Relaxed structures from a DFT study of interstitial As in HfO2 (P42/nmc)

They can include metastable forms and reference structures, such as a clean host or a free molecule. Learned potentials proposed many of the starting structures, and made any amorphous part.

A periodic cell (AsHf20O40, charge -3), relaxed in r2SCAN:
61
Lattice="3.5764 7.1528 -5.2019 3.5764 7.1528 5.2019 7.1528 -3.5764 -5.2019" pbc="T T T"
O 9.652 2.673 -8.031
O 8.095 4.745 -7.445
Hf 6.336 4.434 -6.505
Hf 9.823 4.387 -6.485
Hf 9.943 7.905 -6.33
O 6.577 6.237 -5.733
O 13.207 9.807 -5.556
O 10.004 2.64 -5.464
O 6.083 2.724 -5.462
O 9.906 6.038 -5.327
O 4.449 4.663 -5.114
O 7.988 1.115 -5.025
O 8.09 4.306 -4.952
O 11.663 7.855 -4.934
O 7.362 -2.656 -4.673
O 8.858 8.03 -4.577
Hf 8.088 -0.749 -4.058
Hf 4.384 2.838 -4.11
Hf 11.642 9.737 -4.122
Hf 8.011 6.177 -4.034
As 6.292 8.115 -3.882
Hf 4.387 6.317 -3.799
Hf 8.203 9.832 -3.762
Hf 4.629 -0.85 -3.71
Hf 8.031 2.697 -3.692
Hf 11.443 6.153 -3.731
O 6.244 5.543 -3.154
O 9.957 2.673 -2.952
O 6.093 2.687 -2.945
O 10.066 9.939 -2.808
O 6.495 -0.904 -2.701
O 9.617 6.231 -2.685
O 4.227 4.388 -2.503
O 8.269 11.705 -2.478
O 11.582 7.917 -2.426
O 8.018 1.108 -2.29
O 8.034 4.214 -2.208
O 4.577 0.738 -2.062
O 4.459 7.543 -2.029
O 8.125 8.483 -2.013
Hf 2.65 0.898 -1.484
Hf 6.083 4.342 -1.497
Hf 6.373 11.719 -1.499
Hf 2.589 4.536 -1.339
Hf 9.907 8.132 -1.291
Hf 9.712 4.596 -1.112
Hf 6.291 8.005 -1.127
O 2.164 2.741 -0.641
O 6.412 9.924 -0.554
O 6.183 6.093 -0.451
O 6.498 2.694 -0.345
O 9.755 6.483 -0.131
O 4.468 4.253 0.057
O 8.146 4.56 0.433
O 4.673 8.029 0.417
O 7.832 8.037 0.47
Hf 4.533 6.088 1.124
O 2.722 3.501 1.944
O 6.241 9.598 2.111
O 6.248 6.476 2.156
O 4.326 8.16 3.044

A periodic cell (AsHf20O40, charge -1), relaxed in r2SCAN:
61
Lattice="3.5764 7.1528 -5.2019 3.5764 7.1528 5.2019 7.1528 -3.5764 -5.2019" pbc="T T T"
O 9.616 2.553 -7.892
O 8.031 4.434 -7.632
Hf 9.749 4.338 -6.464
Hf 6.36 4.335 -6.447
O 6.903 6.151 -5.838
O 6.326 2.524 -5.45
O 9.977 6.083 -5.488
O 10.002 2.605 -5.397
O 13.466 9.854 -5.305
O 8.153 4.273 -4.954
O 4.533 4.367 -4.951
O 7.455 -1.941 -4.937
O 8.385 7.91 -4.891
O 8.246 0.803 -4.766
O 11.501 8.054 -4.781
As 5.387 7.759 -4.624
Hf 8.001 9.688 -4.076
Hf 7.988 6.111 -3.967
Hf 11.582 6.217 -3.892
Hf 11.477 9.863 -3.92
Hf 4.541 2.614 -3.842
Hf 8.08 2.615 -3.794
Hf 4.188 5.84 -3.676
Hf 8.121 -0.748 -3.482
O 6.194 5.813 -3.084
O 2.686 2.649 -2.964
O 9.766 6.215 -2.95
O 6.306 2.849 -2.91
O 6.194 -0.775 -2.844
O 9.857 2.65 -2.787
O 9.728 9.816 -2.841
O 6.474 10.198 -2.8
O 4.674 1.087 -2.385
O 8.098 4.4 -2.351
O 7.827 7.992 -2.445
O 8.071 0.966 -2.17
O 4.364 4.39 -2.196
O 11.498 7.848 -2.183
O 4.397 8.123 -2.16
O 8.248 12.03 -2.152
Hf 2.807 0.856 -1.684
Hf 9.608 8.032 -1.468
Hf 6.277 4.441 -1.337
Hf 9.825 4.507 -1.306
Hf 6.43 11.716 -1.29
Hf 6.279 0.766 -1.158
Hf 2.517 4.402 -1.202
Hf 6.194 8.123 -1.156
O 3.087 2.664 -0.471
O 6.321 6.258 -0.466
O 9.242 6.347 -0.547
O 6.287 2.646 -0.299
O 6.114 9.955 -0.3
O 7.982 4.406 0.229
O 7.883 8.149 0.231
O 4.715 4.441 0.431
O 4.627 7.996 0.365
Hf 8.101 6.23 1.148
Hf 4.481 6.201 1.331
O 6.359 6.531 2.062
O 4.439 8.089 2.891

A periodic cell (AsHf20O40, charge +1), relaxed in r2SCAN:
61
Lattice="3.5764 7.1528 -5.2019 3.5764 7.1528 5.2019 7.1528 -3.5764 -5.2019" pbc="T T T"
O 9.926 2.79 -8.117
O 8.096 4.662 -7.585
Hf 6.36 4.328 -6.453
Hf 9.872 4.388 -6.541
O 6.08 6.234 -5.718
O 9.894 2.609 -5.53
O 9.663 6.217 -5.521
O 13.34 9.646 -5.534
O 6.34 2.617 -5.31
O 4.491 4.31 -5.105
O 8.094 4.294 -5.063
O 8.045 0.833 -4.98
O 7.462 -2.718 -4.861
O 11.283 8.062 -4.856
O 7.819 7.942 -4.426
Hf 4.375 6.11 -4.179
Hf 8.024 -0.959 -3.959
Hf 8.26 5.946 -3.987
Hf 8.119 2.544 -3.904
Hf 11.653 6.31 -3.864
Hf 11.744 9.774 -3.943
Hf 4.613 2.681 -3.759
Hf 8.316 9.917 -3.791
As 6.253 7.801 -3.351
O 6.269 5.846 -3.231
O 6.342 10.075 -3.094
O 6.245 -0.64 -2.96
O 9.942 2.643 -2.913
O 2.717 2.66 -2.931
O 9.795 6.467 -2.867
O 6.391 2.691 -2.782
O 10.082 9.911 -2.784
O 8.275 11.667 -2.485
O 8.143 0.952 -2.351
O 4.467 4.395 -2.407
O 8.122 4.463 -2.428
O 11.75 8.061 -2.366
O 4.487 8.406 -2.159
O 4.534 1.134 -2.053
O 8.161 8.742 -1.875
Hf 2.656 0.856 -1.505
Hf 6.444 11.569 -1.528
Hf 6.278 4.382 -1.361
Hf 6.407 0.855 -1.327
Hf 2.739 4.314 -1.272
Hf 9.822 4.442 -1.274
Hf 9.959 8.07 -1.312
Hf 6.335 8.204 -0.875
O 6.202 6.207 -0.453
O 2.424 2.532 -0.379
O 9.601 6.325 -0.345
O 5.97 10.062 -0.264
O 6.09 2.64 -0.228
O 4.419 4.4 0.187
O 7.985 4.373 0.182
O 4.437 8.064 0.34
O 7.852 8.082 0.536
Hf 4.503 6.201 1.171
Hf 8.096 6.156 1.243
O 6.278 6.537 2.111
O 4.373 8.217 2.896

A periodic cell (AsHf20O40, charge +3), relaxed in r2SCAN:
61
Lattice="3.5764 7.1528 -5.2019 3.5764 7.1528 5.2019 7.1528 -3.5764 -5.2019" pbc="T T T"
O 10.028 5.83 -8.222
O 9.714 2.686 -7.963
O 8.008 4.502 -7.639
Hf 9.751 4.525 -6.566
Hf 6.218 4.578 -6.572
O 6.097 2.733 -5.467
O 6.444 6.284 -5.474
O 9.998 6.294 -5.494
O 9.882 2.771 -5.37
O 13.543 9.983 -5.35
O 4.518 4.682 -5.051
O 11.609 8.26 -5.057
O 7.984 1.028 -5.039
O 8.045 4.462 -5.039
O 4.878 8.124 -4.572
O 7.856 8.113 -4.638
Hf 4.511 3.003 -4.018
Hf 11.56 6.523 -4.027
Hf 8.148 -0.653 -3.853
Hf 7.919 2.762 -3.93
Hf 11.559 9.92 -3.865
Hf 8.036 10.068 -3.857
Hf 8.01 6.148 -3.822
Hf 4.372 6.312 -3.713
O 6.241 6.077 -2.952
O 2.677 2.832 -2.883
O 9.9 6.133 -2.907
O 6.164 2.65 -2.847
O 9.633 2.633 -2.792
O 6.263 9.777 -2.756
O 9.794 9.881 -2.813
O 11.583 8.038 -2.45
O 7.973 0.843 -2.393
O 4.404 4.523 -2.406
O 8.01 4.455 -2.438
O 7.952 11.688 -2.404
O 4.626 0.365 -2.201
O 8.084 7.912 -2.114
O 4.501 7.681 -1.948
Hf 9.748 4.494 -1.373
Hf 6.268 1.006 -1.3
Hf 2.657 4.575 -1.307
Hf 6.223 4.571 -1.307
Hf 9.885 8.098 -1.341
Hf 6.303 8.144 -1.16
Hf 6.228 11.801 -1.242
As 2.755 0.961 -0.379
O 6.607 6.272 -0.424
O 9.799 6.293 -0.289
O 6.06 2.702 -0.227
O 6.251 10.043 -0.23
O 2.709 2.921 -0.063
O 8.042 4.36 0.121
O 4.526 4.608 0.175
O 4.913 8.093 0.691
O 7.7 8.154 0.692
Hf 8.216 6.089 1.189
Hf 4.199 6.226 1.344
O 6.22 5.98 2.047
Hf 6.314 7.972 2.357
O 4.426 7.667 3.084

A periodic cell (AsHf20O40, charge +5), relaxed in r2SCAN:
61
Lattice="3.5764 7.1528 -5.2019 3.5764 7.1528 5.2019 7.1528 -3.5764 -5.2019" pbc="T T T"
O 10.158 2.953 -8.12
O 10.2 5.649 -8.123
O 8.046 4.439 -7.534
Hf 9.572 4.591 -6.109
O 6.405 2.703 -5.553
O 6.209 6.085 -5.526
O 13.548 9.687 -5.485
O 9.835 2.69 -5.418
O 9.671 6.465 -5.421
O 8.112 1.056 -5.253
O 11.613 8.103 -5.169
O 7.922 8.152 -5.092
O 8.099 4.552 -4.761
O 4.516 8.001 -4.642
Hf 4.539 5.762 -4.415
O 11.104 4.572 -4.349
Hf 8.121 -0.596 -4.237
Hf 7.966 2.685 -4.012
Hf 7.96 9.889 -4.005
Hf 11.638 9.859 -3.991
Hf 4.508 2.528 -3.917
Hf 8.171 6.421 -3.885
Hf 11.736 6.387 -3.945
O 9.821 9.853 -2.975
O 2.743 2.381 -2.887
O 5.792 6.707 -2.886
As 4.193 7.82 -2.945
O 6.158 9.709 -2.903
O 6.267 2.746 -2.837
O 9.605 2.748 -2.778
O 9.966 6.384 -2.83
O 4.446 4.435 -2.657
O 7.918 0.803 -2.625
O 11.864 8.195 -2.591
O 7.896 11.615 -2.56
O 4.687 0.643 -2.509
O 8.138 8.07 -2.492
O 7.884 4.961 -2.292
Hf 9.74 11.51 -1.555
Hf 2.816 0.779 -1.422
Hf 6.14 4.532 -1.362
Hf 9.725 4.506 -1.369
Hf 9.981 8.074 -1.449
Hf 6.12 11.504 -1.43
Hf 6.309 1.056 -1.296
Hf 2.792 4.555 -1.316
O 4.487 8.095 -1.31
Hf 6.572 8.037 -1.232
O 2.601 2.743 -0.347
O 6.335 2.802 -0.271
O 10.016 6.319 -0.298
O 6.397 6.262 -0.234
O 6.129 9.749 -0.232
O 8.015 11.22 -0.115
O 4.461 4.516 0.068
O 8.178 8.015 0.117
O 8.293 4.442 0.226
Hf 8.017 6.183 1.235
Hf 4.304 6.309 1.422
O 6.253 6.228 2.277
O 4.471 7.74 3.274

A periodic cell (AsHf20O40, atomic moments summing to 0.8 μB), relaxed in r2SCAN:
61
Lattice="3.5764 7.1528 -5.2019 3.5764 7.1528 5.2019 7.1528 -3.5764 -5.2019" pbc="T T T"
O 9.602 2.52 -7.859
O 8.057 4.483 -7.624
Hf 6.387 4.315 -6.45
Hf 9.821 4.407 -6.448
O 6.758 6.191 -5.821
O 9.905 6.149 -5.479
O 6.349 2.512 -5.423
O 9.92 2.674 -5.364
O 13.433 9.828 -5.292
O 4.475 4.284 -4.995
O 8.108 4.335 -4.968
O 8.316 7.959 -4.974
O 7.51 -2.005 -4.907
O 8.281 0.836 -4.735
O 11.368 8.105 -4.702
As 5.372 7.665 -4.517
Hf 8.046 9.723 -4.083
Hf 8.01 6.168 -3.981
Hf 11.617 6.255 -3.882
Hf 11.517 9.936 -3.931
Hf 4.637 2.576 -3.823
Hf 8.136 2.67 -3.807
Hf 4.12 5.73 -3.686
Hf 8.159 -0.705 -3.503
O 6.169 5.767 -3.144
O 2.744 2.533 -3.037
O 9.773 6.193 -2.928
O 6.275 -0.812 -2.826
O 6.365 2.741 -2.835
O 9.888 2.668 -2.767
O 9.772 9.803 -2.824
O 6.494 10.101 -2.773
O 7.85 7.933 -2.47
O 4.696 0.967 -2.448
O 8.099 4.419 -2.358
O 4.45 8.045 -2.264
O 8.123 0.957 -2.153
O 4.374 4.292 -2.233
O 8.287 11.975 -2.223
O 11.564 7.727 -2.109
Hf 2.854 0.879 -1.671
Hf 9.657 8.02 -1.491
Hf 6.3 4.483 -1.364
Hf 9.83 4.549 -1.306
Hf 6.48 11.717 -1.338
Hf 6.325 0.845 -1.159
Hf 6.205 8.176 -1.162
Hf 2.575 4.435 -1.115
O 6.189 6.276 -0.49
O 9.323 6.384 -0.475
O 2.99 2.607 -0.429
O 6.236 2.726 -0.263
O 5.925 10 -0.344
O 7.977 4.475 0.216
O 7.852 8.173 0.184
O 4.509 8.03 0.315
O 4.494 4.463 0.367
Hf 8.15 6.286 1.208
Hf 4.499 6.239 1.306
O 6.361 6.567 2.028
O 4.471 8.059 2.944

A periodic cell (AsHf20O40, charge +2, atomic moments summing to 0.8 μB), relaxed in r2SCAN:
61
Lattice="3.5764 7.1528 -5.2019 3.5764 7.1528 5.2019 7.1528 -3.5764 -5.2019" pbc="T T T"
O 9.895 2.755 -8.092
O 8.075 4.609 -7.583
Hf 9.869 4.396 -6.554
Hf 6.352 4.352 -6.442
O 6.109 6.239 -5.637
O 9.89 2.635 -5.507
O 9.686 6.199 -5.512
O 13.354 9.648 -5.504
O 6.252 2.608 -5.362
O 4.467 4.312 -5.083
O 8.032 0.883 -5.009
O 8.052 4.308 -5.037
O 11.331 8.05 -4.884
O 7.892 7.993 -4.519
Hf 4.362 6.04 -4.098
Hf 7.944 -0.877 -3.983
Hf 8.256 5.97 -3.973
Hf 8.122 2.567 -3.905
Hf 11.658 6.306 -3.868
Hf 11.718 9.765 -3.931
Hf 4.608 2.642 -3.777
Hf 8.331 9.977 -3.836
As 6.313 7.995 -3.495
O 6.309 6.08 -3.122
O 6.345 10.135 -3.146
O 6.212 -0.702 -2.918
O 9.913 2.625 -2.883
O 2.721 2.691 -2.938
O 9.81 6.468 -2.873
O 6.391 2.704 -2.8
O 10.028 9.87 -2.772
O 8.25 11.659 -2.46
O 8.106 0.897 -2.379
O 4.505 4.458 -2.437
O 8.13 4.492 -2.413
O 11.728 8.057 -2.375
O 4.516 8.329 -2.19
O 4.529 1.139 -2.081
O 8.054 8.515 -1.988
Hf 2.652 0.863 -1.484
Hf 6.409 11.565 -1.507
Hf 6.3 4.386 -1.353
Hf 6.387 0.845 -1.317
Hf 2.738 4.355 -1.299
Hf 9.945 8.049 -1.337
Hf 9.841 4.409 -1.228
Hf 6.275 8.134 -0.904
O 2.423 2.574 -0.408
O 6.234 6.173 -0.369
O 9.711 6.302 -0.298
O 6.004 9.997 -0.293
O 6.141 2.664 -0.229
O 4.434 4.43 0.167
O 8.03 4.376 0.192
O 4.461 8.051 0.34
O 0.431 0.817 0.38
O 7.84 8.055 0.505
Hf 4.489 6.212 1.208
Hf 8.057 6.147 1.252
O 6.272 6.502 2.172
O 4.377 8.187 2.897

A periodic cell (AsHf20O40, charge +4, atomic moments summing to 0.9 μB), relaxed in r2SCAN:
61
Lattice="3.5764 7.1528 -5.2019 3.5764 7.1528 5.2019 7.1528 -3.5764 -5.2019" pbc="T T T"
O 9.75 2.634 -8.003
O 8.071 4.502 -7.68
Hf 6.246 4.507 -6.583
Hf 9.736 4.547 -6.517
O 6.11 2.671 -5.497
O 9.924 2.768 -5.439
O 6.39 6.257 -5.436
O 9.892 6.322 -5.426
O 13.525 9.949 -5.38
O 8.071 0.992 -5.071
O 4.546 4.628 -5.08
O 11.631 8.215 -5.124
O 8.02 4.444 -5.049
O 4.819 8.09 -4.514
O 7.731 8.067 -4.496
Hf 4.574 2.936 -4.039
Hf 11.513 6.531 -4.03
Hf 8.053 2.725 -3.925
Hf 11.589 9.876 -3.92
Hf 8.109 -0.672 -3.849
Hf 8.015 6.117 -3.795
Hf 8.06 9.991 -3.847
Hf 4.397 6.235 -3.745
O 2.665 2.91 -2.985
O 6.247 2.61 -2.899
O 9.817 2.77 -2.853
O 6.239 6.164 -2.865
O 9.877 6.158 -2.851
O 6.315 -0.877 -2.845
O 6.272 9.806 -2.819
O 9.826 9.891 -2.833
O 8.12 0.949 -2.462
O 11.564 8.055 -2.499
O 8.011 11.677 -2.462
O 8.001 4.436 -2.436
O 4.457 4.467 -2.446
O 4.427 7.891 -2.021
O 8.082 7.887 -2.015
O 4.444 0.819 -1.934
Hf 6.352 0.975 -1.384
Hf 2.659 4.528 -1.378
Hf 9.764 4.47 -1.367
Hf 6.216 4.498 -1.326
Hf 9.913 8.034 -1.324
Hf 6.301 11.745 -1.287
Hf 6.259 8.096 -1.19
As 2.706 0.904 -0.307
O 6.23 6.213 -0.318
O 6.293 9.983 -0.297
O 6.102 2.654 -0.236
O 2.636 2.758 -0.201
O 9.843 6.25 -0.206
O 8.019 4.4 0.1
O 4.389 4.452 0.116
O 4.845 8.118 0.723
O 7.694 8.062 0.728
Hf 4.344 6.127 1.194
Hf 8.189 6.066 1.202
O 6.27 6.048 2.161
Hf 6.273 8.065 2.35
O 4.533 7.91 3.274

A periodic cell (AsHf20O40, charge +5), relaxed in r2SCAN:
61
Lattice="3.5764 7.1528 -5.2019 3.5764 7.1528 5.2019 7.1528 -3.5764 -5.2019" pbc="T T T"
O 9.915 2.883 -7.98
O 9.93 5.991 -8.037
O 7.838 4.496 -7.763
Hf 6.216 4.321 -6.516
Hf 10.007 4.506 -6.486
O 6.139 6.162 -5.763
O 13.699 9.879 -5.461
O 9.806 6.401 -5.442
O 6.255 2.691 -5.331
O 9.843 2.671 -5.33
O 7.96 0.94 -5.23
O 8.142 4.421 -5.234
O 11.608 8.326 -5.13
O 4.954 8.049 -4.389
O 7.573 8.044 -4.388
Hf 7.908 -0.694 -4.059
Hf 4.389 5.989 -4.072
Hf 8.186 6.055 -4.064
Hf 8.047 2.683 -4.045
Hf 11.564 6.541 -4.012
Hf 4.684 2.644 -3.73
Hf 11.618 9.833 -3.733
O 6.287 6.218 -3.145
As 6.263 8.046 -3.06
O 6.234 9.873 -3.145
O 9.742 6.517 -2.835
O 9.751 9.63 -2.777
O 9.67 2.644 -2.736
O 6.424 2.718 -2.737
O 8.045 0.818 -2.624
O 8.051 4.543 -2.628
O 11.826 8.019 -2.556
O 4.45 4.429 -2.505
O 8.07 11.665 -2.505
O 4.586 0.979 -2.111
O 4.952 7.883 -1.843
O 7.571 8.207 -1.84
Hf 2.685 0.895 -1.443
Hf 6.428 0.967 -1.389
Hf 9.668 4.402 -1.392
Hf 6.273 4.442 -1.337
Hf 2.727 4.619 -1.318
Hf 9.669 8.008 -1.285
Hf 6.247 11.655 -1.331
O 2.819 2.78 -0.559
O 6.784 6.139 -0.502
O 5.744 9.953 -0.5
O 5.988 2.643 -0.252
O 9.872 6.115 -0.239
Hf 6.263 8.047 -0.098
O 8.075 4.188 0.072
O 4.61 4.716 0.12
O 7.912 11.38 0.121
O 8.322 7.996 0.483
O 4.201 8.096 0.481
Hf 4.552 2.953 1.126
Hf 8.111 5.976 1.189
Hf 4.258 6.297 1.475
O 6.257 6.727 1.825
O 6.262 9.365 1.829
O 4.361 7.96 3.089

A periodic cell (AsHf20O40, charge +1), relaxed in r2SCAN:
61
Lattice="3.5764 7.1528 -5.2019 3.5764 7.1528 5.2019 7.1528 -3.5764 -5.2019" pbc="T T T"
O 9.902 2.565 -8
Hf 11.646 6.368 -7.831
O 8.254 4.437 -7.562
Hf 6.473 4.396 -6.599
Hf 9.886 4.092 -6.378
O 10.261 6.119 -6.017
O 9.863 2.37 -5.359
O 6.164 2.788 -5.353
O 13.199 9.938 -5.427
O 6.358 5.968 -5.276
As 8.075 -1.017 -5.179
O 8.138 7.764 -4.993
O 7.815 0.906 -4.877
O 8.305 4.37 -4.935
O 4.135 4.424 -4.823
O 11.396 8.01 -4.784
Hf 11.633 6.109 -4.165
Hf 8.074 9.655 -4
Hf 11.639 9.752 -3.876
Hf 8.109 2.608 -3.793
Hf 4.537 2.705 -3.754
Hf 7.973 6.078 -3.777
Hf 4.503 6.157 -3.848
O 6.148 -0.353 -3.108
O 9.892 6.058 -3.126
O 6.437 10.317 -3.047
O 6.308 2.686 -2.772
O 9.917 2.744 -2.83
O 9.735 9.928 -2.784
O 6.247 6.208 -2.717
O 4.492 7.925 -2.411
O 8.012 8.042 -2.415
O 4.317 1.238 -2.259
O 4.53 4.403 -2.268
O 8.057 4.426 -2.322
O 11.518 8.332 -2.201
O 8.08 1.175 -2.089
O 8.216 12.002 -2.103
Hf 2.661 4.361 -1.491
Hf 9.998 4.492 -1.519
Hf 2.712 0.519 -1.287
Hf 6.105 0.93 -1.29
Hf 6.304 4.357 -1.16
Hf 6.328 7.837 -1.228
Hf 9.773 8.206 -1.247
Hf 6.431 11.794 -1.243
O 5.795 9.803 -0.752
O 9.257 6.258 -0.583
O 2.817 2.526 -0.395
O 6.146 2.591 -0.19
O 6.274 6.187 -0.152
O 0.971 0.493 -0.035
O 4.458 7.811 0.165
O 7.805 8.194 0.262
O 4.638 4.368 0.39
O 7.776 4.372 0.375
Hf 8.09 6.198 1.137
Hf 4.588 6.118 1.366
O 6.149 10.162 2.057
O 6.481 6.222 2.433
O 4.679 8.005 2.671

A periodic cell (AsHf20O40, charge -1), relaxed in r2SCAN:
61
Lattice="3.5764 7.1528 -5.2019 3.5764 7.1528 5.2019 7.1528 -3.5764 -5.2019" pbc="T T T"
Hf 11.679 6.281 -7.955
O 9.689 2.464 -7.892
O 8.331 4.536 -7.629
Hf 6.489 4.5 -6.623
Hf 9.9 4.052 -6.275
O 10.322 6.177 -6.063
O 13.71 10.09 -5.373
O 7.903 1.378 -5.312
O 5.969 2.939 -5.293
As 7.835 -1.407 -5.199
O 6.197 5.952 -5.232
O 8.242 7.655 -5.065
O 8.228 4.347 -5.021
O 11.922 8.171 -4.928
O 3.93 4.392 -4.705
O 5.539 8.082 -4.461
Hf 11.56 6.318 -4.184
Hf 7.994 9.639 -4.062
Hf 11.566 9.816 -3.865
Hf 7.937 2.646 -3.759
Hf 7.856 6.103 -3.788
Hf 4.402 6.153 -3.793
Hf 4.422 2.713 -3.742
O 9.805 5.807 -3.309
O 6.2 -0.256 -3.226
O 9.764 2.696 -2.833
O 6.175 2.658 -2.722
O 9.836 9.937 -2.702
O 6.19 6.18 -2.623
O 11.255 7.859 -2.519
O 7.934 8.092 -2.508
O 4.303 1.042 -2.388
O 7.877 4.4 -2.399
O 4.374 7.841 -2.29
O 8.018 1.105 -2.22
O 4.416 4.444 -2.232
O 8.183 11.978 -2.011
Hf 9.785 4.486 -1.529
Hf 6.041 0.89 -1.415
Hf 2.358 4.236 -1.392
Hf 2.677 0.731 -1.222
Hf 6.291 7.806 -1.199
Hf 9.689 8.346 -1.229
Hf 6.355 11.817 -1.234
Hf 6.155 4.351 -1.123
O 5.82 9.772 -0.858
O 9.226 6.431 -0.753
O 3.388 2.659 -0.571
O 6.301 2.482 -0.154
O 3.074 5.876 -0.173
O 6.316 6.174 -0.104
O 8.024 4.359 0.208
O 7.796 8.219 0.21
O 4.511 7.913 0.321
O 5.01 4.339 0.633
Hf 8.101 6.202 1.152
Hf 4.534 6.134 1.455
O 2.834 3.325 2.044
O 6.055 9.874 2.176
O 6.488 6.196 2.45
O 4.542 7.668 2.942

A periodic cell (AsHf20O40, charge -2, atomic moments summing to 0.7 μB), relaxed in r2SCAN:
61
Lattice="3.5764 7.1528 -5.2019 3.5764 7.1528 5.2019 7.1528 -3.5764 -5.2019" pbc="T T T"
O 10.393 4.453 -9.431
O 9.503 2.425 -7.928
O 7.969 4.416 -7.717
O 9.757 6.286 -7.733
Hf 6.332 4.389 -6.452
Hf 9.671 4.389 -6.542
Hf 9.904 7.884 -6.261
O 6.987 6.221 -5.935
O 6.152 2.575 -5.539
O 10.085 2.697 -5.489
O 13.212 9.746 -5.479
O 6.296 -0.662 -5.277
O 9.904 6.008 -5.283
O 4.617 4.653 -5.054
O 8.079 4.26 -4.992
O 8.39 0.891 -4.755
O 8.472 8.01 -4.82
O 11.431 7.966 -4.696
As 5.468 7.999 -4.64
Hf 11.525 9.954 -4.087
Hf 4.498 2.715 -3.982
Hf 7.938 6.216 -4.031
Hf 7.992 9.795 -3.986
Hf 7.873 -0.741 -3.679
Hf 8.153 2.664 -3.727
Hf 4.19 6.098 -3.665
Hf 11.413 6.226 -3.672
O 6.251 5.753 -3.109
O 2.663 2.616 -3.031
O 6.283 2.924 -3.047
O 10.012 2.538 -2.916
O 9.843 9.631 -2.926
O 6.27 10.115 -2.895
O 9.576 6.23 -2.706
O 4.715 1.06 -2.468
O 4.338 4.431 -2.378
O 7.792 8.025 -2.419
O 8.29 11.673 -2.429
O 8.195 4.212 -2.255
O 8.036 0.957 -2.189
O 4.395 7.926 -2.073
O 11.507 7.617 -2.02
Hf 2.807 0.943 -1.733
Hf 6.489 11.697 -1.453
Hf 6.251 4.445 -1.443
Hf 9.582 8.032 -1.443
Hf 2.593 4.424 -1.237
Hf 6.169 8.185 -1.152
Hf 9.812 4.566 -1.061
O 3.305 2.662 -0.576
O 6.071 6.285 -0.564
O 6.451 2.672 -0.404
O 6.518 10.016 -0.352
O 7.899 4.661 0.166
O 7.923 8.012 0.201
O 4.707 4.421 0.251
O 4.786 8.151 0.474
Hf 4.57 6.216 1.119
Hf 8.183 6.313 1.341
O 6.335 6.514 2.07
O 4.356 8.157 3.01

A periodic cell (AsHf20O40, charge -3), relaxed in r2SCAN:
61
Lattice="3.5764 7.1528 -5.2019 3.5764 7.1528 5.2019 7.1528 -3.5764 -5.2019" pbc="T T T"
O 9.972 4.088 -8.798
O 9.404 1.818 -8.193
O 7.923 4.483 -7.695
O 11.591 5.316 -7.093
Hf 9.757 4.596 -6.634
Hf 6.382 4.238 -6.379
O 10.286 2.782 -5.981
O 6.943 6.169 -6.022
O 13.338 9.76 -5.52
O 6.223 2.483 -5.307
O 9.759 6.153 -5.29
O 4.666 4.626 -5.203
O 6.405 -0.769 -5.144
O 8.189 4.212 -5.034
O 8.455 8.142 -4.929
O 8.494 0.99 -4.76
O 11.328 7.999 -4.679
As 5.464 7.857 -4.315
Hf 7.889 6.364 -4.144
Hf 8.142 9.894 -4.027
Hf 11.644 10.041 -4.008
Hf 4.432 2.584 -3.866
Hf 4.075 5.862 -3.766
Hf 8.068 2.685 -3.703
Hf 11.319 6.254 -3.656
Hf 7.967 -0.644 -3.616
O 6.367 5.398 -3.291
O 10.06 2.481 -3.149
O 6.432 10.196 -2.967
O 6.273 2.604 -2.772
O 9.457 6.158 -2.658
O 9.97 9.619 -2.728
O 6.164 -0.588 -2.6
O 4.384 4.252 -2.456
O 7.881 8.065 -2.46
O 8.454 11.655 -2.539
O 4.503 1.056 -2.442
O 8.19 0.984 -2.139
O 8.252 3.999 -2.134
O 11.431 7.43 -1.899
Hf 2.684 0.88 -1.553
Hf 6.654 11.722 -1.567
Hf 6.289 4.466 -1.471
Hf 9.595 7.976 -1.36
Hf 2.595 4.358 -1.276
Hf 6.209 8.317 -1.29
Hf 6.385 0.922 -1.095
Hf 9.793 4.579 -0.971
O 5.912 6.382 -0.864
O 3.158 2.616 -0.508
O 6.637 10.049 -0.358
O 6.447 2.806 -0.2
O 4.619 4.458 0.089
O 7.867 4.807 0.129
O 7.927 7.929 0.145
O 4.679 8.219 0.44
Hf 4.562 6.283 0.931
Hf 8.133 6.352 1.431
O 6.243 6.628 1.954
O 6.143 9.707 2.18
O 4.292 8.142 3.116

A periodic cell (AsHf20O40, charge +5), relaxed in HSE06:
61
Lattice="3.5764 7.1528 -5.2019 3.5764 7.1528 5.2019 7.1528 -3.5764 -5.2019" pbc="T T T"
O 10.173 2.962 -8.104
O 10.217 5.625 -8.117
O 8.055 4.436 -7.557
Hf 9.589 4.588 -6.11
O 6.402 2.702 -5.533
O 6.223 6.093 -5.51
O 13.54 9.696 -5.463
O 9.832 2.683 -5.404
O 9.68 6.465 -5.411
O 8.11 1.048 -5.27
O 11.613 8.104 -5.184
O 7.935 8.154 -5.116
O 8.088 4.547 -4.785
O 4.53 8.003 -4.601
O 11.085 4.575 -4.35
Hf 4.539 5.758 -4.416
Hf 8.118 -0.599 -4.226
Hf 7.963 2.679 -4.013
Hf 7.962 9.89 -4.001
Hf 11.638 9.864 -3.994
Hf 4.507 2.532 -3.923
Hf 8.165 6.418 -3.897
Hf 11.731 6.389 -3.945
O 9.821 9.846 -2.953
O 2.743 2.385 -2.874
O 5.765 6.714 -2.876
As 4.189 7.81 -2.933
O 6.162 9.715 -2.882
O 9.603 2.746 -2.764
O 6.264 2.752 -2.817
O 9.964 6.373 -2.812
O 4.441 4.432 -2.673
O 7.913 0.807 -2.635
O 11.863 8.199 -2.604
O 4.697 0.643 -2.533
O 8.132 8.067 -2.517
O 7.872 4.961 -2.319
Hf 9.747 11.514 -1.555
Hf 2.823 0.777 -1.434
Hf 6.137 4.532 -1.359
Hf 9.715 4.509 -1.387
Hf 9.974 8.073 -1.446
Hf 6.123 11.508 -1.433
Hf 6.305 1.067 -1.291
Hf 2.787 4.543 -1.314
O 4.502 8.109 -1.325
Hf 6.572 8.044 -1.241
O 2.608 2.736 -0.327
O 10.004 6.313 -0.276
O 6.326 2.804 -0.246
O 6.388 6.269 -0.223
O 6.135 9.75 -0.211
O 8.017 11.224 -0.138
O 4.459 4.519 0.053
O 8.185 8.019 0.097
O 8.275 4.441 0.196
Hf 8.024 6.182 1.221
Hf 4.312 6.31 1.425
O 6.262 6.227 2.29
O 4.327 4.465 2.627
O 4.471 7.73 3.274
